Relaxed structures: GaAlN2

The amount of O in strained GaAlN2 was varied, by putting it in place of one N atom (next to 1 Al and 3 Ga) in cells of 36, 16 and 8 atoms. In each cell the atoms and the lattice normal to the strained plane relaxed.

O substituting for N (next to 1 Al and 3 Ga) in GaAlN2 (P3m1), under +0.5% of biaxial strain in the (0001) plane, 5.56% O, relaxed in PBEsol (VASP):
{"group": "R3m", "cell": {"a": 9.485, "c": 15.344}, "sites": [["Al", "3a", 0, 0, 0.1164], ["Al", "3a", 0, 0, 0.4449], ["Al", "3a", 0, 0, 0.7783], ["Al", "18c", 0.0001, 0.3339, 0.7784], ["Ga", "9b", 0.2195, 0.439, 0.6098], ["Ga", "9b", 0.2219, 0.4438, 0.9449], ["Ga", "9b", 0.2222, 0.1111, 0.6114], ["N", "3a", 0, 0, 0.3206], ["N", "3a", 0, 0, 0.6543], ["N", "9b", 0.2221, 0.4443, 0.8164], ["N", "9b", 0.2222, 0.1111, 0.483], ["N", "9b", 0.2222, 0.4444, 0.4823], ["N", "18c", 0, 0.333, 0.9879], ["O", "3a", 0, 0, 0.9942]]}

O substituting for N (next to 1 Al and 3 Ga) in GaAlN2 (P3m1), under +0.5% of biaxial strain in the (0001) plane, 12.5% O, relaxed in PBEsol (VASP):
16
Lattice="-1.5806 2.7384 -5.1545 1.5812 -2.7381 -5.1545 -3.1618 -5.4764 0.0004" pbc="T T T"
O -1.595 -4.572 -8.538
N 0.002 -1.815 -8.394
Ga -1.574 -2.719 -7.721
Ga -0.021 -0.012 -7.688
N -1.575 -2.735 -5.746
N -0.005 -0.003 -5.718
Al -1.58 -4.563 -5.167
Al -3.164 -1.827 -5.237
Al 0.002 -1.827 -5.146
Al -1.581 0.916 -5.146
N -1.578 -4.562 -3.247
N 0.01 -1.829 -3.239
Ga -1.561 -2.742 -2.566
Ga -0.004 -0.002 -2.574
N -1.576 -2.735 -0.591
N -0.005 -0.003 -0.6

O substituting for N (next to 1 Al and 3 Ga) in GaAlN2 (P3m1), under +0.5% of biaxial strain in the (0001) plane, 25% O, relaxed in PBEsol (VASP):
8
Lattice="1.5809 -2.7382 0 1.5809 2.7382 0 0 0 10.5381" pbc="T T T"
O 1.581 0.913 1.718
Ga 0 0 2.731
N 0 0 4.805
Al 1.581 0.913 5.353
N 1.581 0.913 7.266
Ga 0 0 7.894
N 0 0 9.877
Al 1.581 0.913 10.411
